Relaxed structures: In6P4AsSb

In In6P4AsSb, one As atom in 4 was replaced by Si or Ge. All runs used one cell of 48 atoms, in which the atoms and the lattice relaxed.

Si substituting for As in In6P4AsSb (P3m1), 1 in 4, spin-polarized, relaxed in r2SCAN:
{"group": "P3m1", "cell": {"a": 8.495, "c": 21.158}, "sites": [["As", "3d", 0.0041, 0.5021, 0.3645], ["In", "1a", 0, 0, 0.1622], ["In", "1a", 0, 0, 0.4844], ["In", "1a", 0, 0, 0.8418], ["In", "1c", "2/3", "1/3", 0.0019], ["In", "1c", "2/3", "1/3", 0.3236], ["In", "1c", "2/3", "1/3", 0.6809], ["In", "3d", 0.0021, 0.5011, 0.4875], ["In", "3d", 0.1612, 0.3224, 0.322], ["In", "3d", 0.1667, 0.3333, 0.0021], ["In", "3d", 0.1669, 0.3339, 0.6817], ["In", "3d", 0.5, 0.0001, 0.1622], ["In", "3d", 0.5001, 0.0001, 0.8419], ["P", "1a", 0, 0, 0.0403], ["P", "1a", 0, 0, 0.7199], ["P", "1c", "2/3", "1/3", 0.2016], ["P", "1c", "2/3", "1/3", 0.8802], ["P", "3d", 0.1667, 0.3334, 0.8802], ["P", "3d", 0.1671, 0.3341, 0.2004], ["P", "3d", 0.5002, 0.0003, 0.0404], ["P", "3d", 0.5003, 0.0005, 0.7199], ["Sb", "1c", "2/3", "1/3", 0.5464], ["Sb", "3d", 0.1652, 0.3304, 0.5478], ["Si", "1a", 0, 0, 0.3652]]}

Si substituting for As in In6P4AsSb (P3m1), 1 in 4, spin-polarized, relaxed in PBEsol:
{"group": "P3m1", "cell": {"a": 8.451, "c": 21.089}, "sites": [["As", "3d", 0.0044, 0.5022, 0.3643], ["In", "1a", 0, 0, 0.1618], ["In", "1a", 0, 0, 0.4841], ["In", "1a", 0, 0, 0.842], ["In", "1c", "2/3", "1/3", 0.0018], ["In", "1c", "2/3", "1/3", 0.3232], ["In", "1c", "2/3", "1/3", 0.6814], ["In", "3d", 0.0024, 0.5012, 0.4873], ["In", "3d", 0.1613, 0.3227, 0.3213], ["In", "3d", 0.1667, 0.3333, 0.002], ["In", "3d", 0.1669, 0.3339, 0.6825], ["In", "3d", 0.5001, 0.0001, 0.842], ["In", "3d", 0.5002, 0.0003, 0.1619], ["P", "1a", 0, 0, 0.0402], ["P", "1a", 0, 0, 0.7201], ["P", "1c", "2/3", "1/3", 0.2015], ["P", "1c", "2/3", "1/3", 0.8803], ["P", "3d", 0.1667, 0.3334, 0.8803], ["P", "3d", 0.1671, 0.3342, 0.2001], ["P", "3d", 0.5002, 0.0003, 0.0403], ["P", "3d", 0.5003, 0.0006, 0.7201], ["Sb", "1c", "2/3", "1/3", 0.5468], ["Sb", "3d", 0.165, 0.33, 0.5484], ["Si", "1a", 0, 0, 0.365]]}

Ge substituting for As in In6P4AsSb (P3m1), 1 in 4, spin-polarized, relaxed in r2SCAN:
{"group": "P3m1", "cell": {"a": 8.501, "c": 21.173}, "sites": [["As", "3d", 0.0033, 0.5017, 0.3647], ["Ge", "1a", 0, 0, 0.3656], ["In", "1a", 0, 0, 0.1622], ["In", "1a", 0, 0, 0.4861], ["In", "1a", 0, 0, 0.8417], ["In", "1c", "2/3", "1/3", 0.0017], ["In", "1c", "2/3", "1/3", 0.3233], ["In", "1c", "2/3", "1/3", 0.681], ["In", "3d", 0.0017, 0.5009, 0.4878], ["In", "3d", 0.1628, 0.3256, 0.3215], ["In", "3d", 0.1666, 0.3331, 0.002], ["In", "3d", 0.1671, 0.3342, 0.6819], ["In", "3d", 0.5001, 0.0001, 0.842], ["In", "3d", 0.5001, 0.0002, 0.1618], ["P", "1a", 0, 0, 0.0404], ["P", "1a", 0, 0, 0.7198], ["P", "1c", "2/3", "1/3", 0.2014], ["P", "1c", "2/3", "1/3", 0.8801], ["P", "3d", 0.1666, 0.3333, 0.8802], ["P", "3d", 0.1673, 0.3345, 0.2], ["P", "3d", 0.5002, 0.0003, 0.0401], ["P", "3d", 0.5003, 0.0006, 0.7201], ["Sb", "1c", "2/3", "1/3", 0.5465], ["Sb", "3d", 0.1659, 0.3318, 0.5481]]}

Ge substituting for As in In6P4AsSb (P3m1), 1 in 4, spin-polarized, relaxed in PBEsol:
{"group": "P3m1", "cell": {"a": 8.457, "c": 21.104}, "sites": [["As", "3d", 0.0035, 0.5018, 0.3646], ["Ge", "1a", 0, 0, 0.3654], ["In", "1a", 0, 0, 0.1619], ["In", "1a", 0, 0, 0.486], ["In", "1a", 0, 0, 0.8419], ["In", "1c", "2/3", "1/3", 0.0016], ["In", "1c", "2/3", "1/3", 0.3228], ["In", "1c", "2/3", "1/3", 0.6816], ["In", "3d", 0.0019, 0.501, 0.4876], ["In", "3d", 0.163, 0.3261, 0.3208], ["In", "3d", 0.1666, 0.3331, 0.0019], ["In", "3d", 0.1671, 0.3342, 0.6827], ["In", "3d", 0.5001, 0.0001, 0.8421], ["In", "3d", 0.5002, 0.0004, 0.1614], ["P", "1a", 0, 0, 0.0403], ["P", "1a", 0, 0, 0.72], ["P", "1c", "2/3", "1/3", 0.2012], ["P", "1c", "2/3", "1/3", 0.8802], ["P", "3d", 0.1666, 0.3333, 0.8802], ["P", "3d", 0.1673, 0.3346, 0.1997], ["P", "3d", 0.5002, 0.0004, 0.04], ["P", "3d", 0.5003, 0.0007, 0.7203], ["Sb", "1c", "2/3", "1/3", 0.547], ["Sb", "3d", 0.1658, 0.3317, 0.5487]]}
